Relaxed structures: CoCuAl4

In CoCuAl4, one Al atom in 16 (next to 9 Al and 3 Cu) was replaced by B, Si or Ga. All runs used one cell of 24 atoms, in which the atoms and the lattice relaxed.

CoCuAl4 (P3m1), spin-polarized, relaxed in r2SCAN:
{"group": "P3m1", "cell": {"a": 2.758, "c": 12.546}, "sites": [["Al", "1a", 0, 0, 0.3081], ["Al", "1b", "1/3", "2/3", 0.0104], ["Al", "1b", "1/3", "2/3", 0.4957], ["Al", "1c", "2/3", "1/3", 0.6819], ["Co", "1c", "2/3", "1/3", 0.16], ["Cu", "1a", 0, 0, 0.8438]]}

CoCuAl4 (P3m1), spin-polarized, relaxed in PBEsol:
{"group": "P3m1", "cell": {"a": 2.768, "c": 12.464}, "sites": [["Al", "1a", 0, 0, 0.0112], ["Al", "1a", 0, 0, 0.4955], ["Al", "1b", "1/3", "2/3", 0.3056], ["Al", "1c", "2/3", "1/3", 0.6834], ["Co", "1c", "2/3", "1/3", 0.1593], ["Cu", "1b", "1/3", "2/3", 0.845]]}

CoCuAl4 (P3m1), spin-polarized, relaxed in HISS (doubtful):
{"group": "P3m1", "cell": {"a": 2.774, "c": 12.953}, "sites": [["Al", "1a", 0, 0, 0.3156], ["Al", "1b", "1/3", "2/3", 0.6819], ["Al", "1c", "2/3", "1/3", 0.0024], ["Al", "1c", "2/3", "1/3", 0.4989], ["Co", "1b", "1/3", "2/3", 0.1589], ["Cu", "1a", 0, 0, 0.8423]]}

CoCuAl4 (P3m1), spin-polarized, relaxed in HSE06 (doubtful):
{"group": "P3m1", "cell": {"a": 2.775, "c": 12.908}, "sites": [["Al", "1a", 0, 0, 0.3129], ["Al", "1b", "1/3", "2/3", 0.6821], ["Al", "1c", "2/3", "1/3", 0.0052], ["Al", "1c", "2/3", "1/3", 0.4976], ["Co", "1b", "1/3", "2/3", 0.1589], ["Cu", "1a", 0, 0, 0.8433]]}

Si substituting for Al (next to 9 Al and 3 Cu) in CoCuAl4 (P3m1), 1 in 16, spin-polarized, relaxed in r2SCAN:
{"group": "P3m1", "cell": {"a": 5.493, "c": 12.563}, "sites": [["Al", "1b", "1/3", "2/3", 0.6909], ["Al", "1c", "2/3", "1/3", 0.5039], ["Al", "1c", "2/3", "1/3", 0.9898], ["Al", "3d", 0.0007, 0.5003, 0.3181], ["Al", "3d", 0.166, 0.3319, 0.5033], ["Al", "3d", 0.1667, 0.3334, 0.9899], ["Al", "3d", 0.3337, 0.1669, 0.6918], ["Co", "1a", 0, 0, 0.8403], ["Co", "3d", 0.0008, 0.5004, 0.8404], ["Cu", "1b", "1/3", "2/3", 0.1569], ["Cu", "3d", 0.3307, 0.1654, 0.157], ["Si", "1a", 0, 0, 0.317]]}

Si substituting for Al (next to 9 Al and 3 Cu) in CoCuAl4 (P3m1), 1 in 16, spin-polarized, relaxed in PBEsol:
{"group": "P3m1", "cell": {"a": 5.496, "c": 12.552}, "sites": [["Al", "1b", "1/3", "2/3", 0.694], ["Al", "1c", "2/3", "1/3", 0.504], ["Al", "1c", "2/3", "1/3", 0.9891], ["Al", "3d", 0.0004, 0.5002, 0.3163], ["Al", "3d", 0.1659, 0.3317, 0.5038], ["Al", "3d", 0.1666, 0.3331, 0.989], ["Al", "3d", 0.3336, 0.1668, 0.695], ["Co", "1a", 0, 0, 0.8413], ["Co", "3d", 0.0008, 0.5004, 0.8414], ["Cu", "1b", "1/3", "2/3", 0.1552], ["Cu", "3d", 0.3304, 0.1652, 0.1554], ["Si", "1a", 0, 0, 0.314]]}

Si substituting for Al (next to 9 Al and 3 Cu) in CoCuAl4 (P3m1), 1 in 16, spin-polarized, relaxed in HISS (doubtful):
{"group": "P3m1", "cell": {"a": 5.505, "c": 13.035}, "sites": [["Al", "1b", "1/3", "2/3", 0.6842], ["Al", "1c", "2/3", "1/3", 0.5002], ["Al", "1c", "2/3", "1/3", 0.998], ["Al", "3d", 0.1659, 0.3318, 0.5004], ["Al", "3d", 0.1666, 0.3332, 0.9977], ["Al", "3d", 0.3333, 0.1666, 0.6849], ["Al", "3d", 0.5, 0.0001, 0.3177], ["Co", "1a", 0, 0, 0.8416], ["Co", "3d", 0.5001, 0.0001, 0.8418], ["Cu", "1b", "1/3", "2/3", 0.1581], ["Cu", "3d", 0.3311, 0.1655, 0.1578], ["Si", "1a", 0, 0, 0.3173]]}

Si substituting for Al (next to 9 Al and 3 Cu) in CoCuAl4 (P3m1), 1 in 16, spin-polarized, relaxed in HSE06 (doubtful):
{"group": "P3m1", "cell": {"a": 5.485, "c": 13.039}, "sites": [["Al", "1b", "1/3", "2/3", 0.6895], ["Al", "1c", "2/3", "1/3", 0.5014], ["Al", "1c", "2/3", "1/3", 0.9932], ["Al", "3d", 0.0002, 0.5001, 0.3165], ["Al", "3d", 0.1657, 0.3315, 0.5026], ["Al", "3d", 0.1666, 0.3332, 0.9933], ["Al", "3d", 0.333, 0.1665, 0.6903], ["Co", "1a", 0, 0, 0.8427], ["Co", "3d", 0.0002, 0.5001, 0.8424], ["Cu", "1b", "1/3", "2/3", 0.1558], ["Cu", "3d", 0.3315, 0.1657, 0.1557], ["Si", "1a", 0, 0, 0.3148]]}

Ga substituting for Al (next to 9 Al and 3 Cu) in CoCuAl4 (P3m1), 1 in 16, spin-polarized, relaxed in r2SCAN:
{"group": "P3m1", "cell": {"a": 5.516, "c": 12.557}, "sites": [["Al", "1b", "1/3", "2/3", 0.6921], ["Al", "1c", "2/3", "1/3", 0.5037], ["Al", "1c", "2/3", "1/3", 0.9891], ["Al", "3d", 0.0001, 0.5001, 0.318], ["Al", "3d", 0.1665, 0.333, 0.9897], ["Al", "3d", 0.1671, 0.3342, 0.5049], ["Al", "3d", 0.3337, 0.1669, 0.692], ["Co", "1a", 0, 0, 0.8398], ["Co", "3d", 0.0004, 0.5002, 0.8402], ["Cu", "1b", "1/3", "2/3", 0.1569], ["Cu", "3d", 0.3358, 0.1679, 0.1551], ["Ga", "1a", 0, 0, 0.3189]]}

Ga substituting for Al (next to 9 Al and 3 Cu) in CoCuAl4 (P3m1), 1 in 16, spin-polarized, relaxed in PBEsol:
{"group": "P3m1", "cell": {"a": 5.531, "c": 12.485}, "sites": [["Al", "1b", "1/3", "2/3", 0.6946], ["Al", "1c", "2/3", "1/3", 0.504], ["Al", "1c", "2/3", "1/3", 0.9884], ["Al", "3d", 0.0001, 0.5001, 0.3165], ["Al", "3d", 0.1664, 0.3329, 0.9888], ["Al", "3d", 0.167, 0.3341, 0.5051], ["Al", "3d", 0.3337, 0.1669, 0.6946], ["Co", "1a", 0, 0, 0.8405], ["Co", "3d", 0.0006, 0.5003, 0.8409], ["Cu", "1b", "1/3", "2/3", 0.1557], ["Cu", "3d", 0.3355, 0.1678, 0.1541], ["Ga", "1a", 0, 0, 0.3171]]}

Ga substituting for Al (next to 9 Al and 3 Cu) in CoCuAl4 (P3m1), 1 in 16, spin-polarized, relaxed in HISS (doubtful):
{"group": "P3m1", "cell": {"a": 5.534, "c": 13.017}, "sites": [["Al", "1b", "1/3", "2/3", 0.6852], ["Al", "1c", "2/3", "1/3", 0.4999], ["Al", "1c", "2/3", "1/3", 0.9968], ["Al", "3d", 0.1666, 0.3333, 0.9975], ["Al", "3d", 0.1669, 0.3339, 0.5022], ["Al", "3d", 0.3336, 0.1668, 0.6848], ["Al", "3d", 0.5, 0, 0.3179], ["Co", "1a", 0, 0, 0.8412], ["Co", "3d", 0.5, 0, 0.8415], ["Cu", "1b", "1/3", "2/3", 0.1583], ["Cu", "3d", 0.3362, 0.1681, 0.1563], ["Ga", "1a", 0, 0, 0.3182]]}

Ga substituting for Al (next to 9 Al and 3 Cu) in CoCuAl4 (P3m1), 1 in 16, spin-polarized, relaxed in HSE06 (doubtful):
{"group": "P3m1", "cell": {"a": 5.536, "c": 12.954}, "sites": [["Al", "1b", "1/3", "2/3", 0.6893], ["Al", "1c", "2/3", "1/3", 0.5013], ["Al", "1c", "2/3", "1/3", 0.9924], ["Al", "3d", 0.1667, 0.3333, 0.5038], ["Al", "3d", 0.1668, 0.3336, 0.9945], ["Al", "3d", 0.3337, 0.1668, 0.6879], ["Al", "3d", 0.5001, 0.0002, 0.3178], ["Co", "1a", 0, 0, 0.8415], ["Co", "3d", 0.0005, 0.5003, 0.8415], ["Cu", "1b", "1/3", "2/3", 0.1577], ["Cu", "3d", 0.3366, 0.1683, 0.1548], ["Ga", "1a", 0, 0, 0.3169]]}
